Relaxed structures: CdS

Films of CdS with (110) faces were cut to different thicknesses. Each has the bulk's composition, and bare surfaces. The in-plane lattice was held at the bulk's, and all atoms relaxed.

The (110) surface of CdS (F-43m), 18.5 Å film, relaxed in PBEsol:
18
Lattice="5.8243 0 0 0 4.1184 0 0 0 29.4743" pbc="T T F"
S 4.413 0 6.342
Cd 3.255 2.059 6.974
Cd 5.759 0 8.451
S 1.391 2.059 8.599
S 4.331 0 10.581
Cd 2.867 2.059 10.663
Cd 5.76 0 12.658
S 1.394 2.059 12.692
S 4.32 0 14.737
Cd 2.865 2.059 14.737
Cd 5.76 0 16.816
S 1.394 2.059 16.782
Cd 2.867 2.059 18.811
S 4.331 0 18.894
S 1.391 2.059 20.875
Cd 5.759 0 21.024
Cd 3.255 2.059 22.5
S 4.413 0 23.132
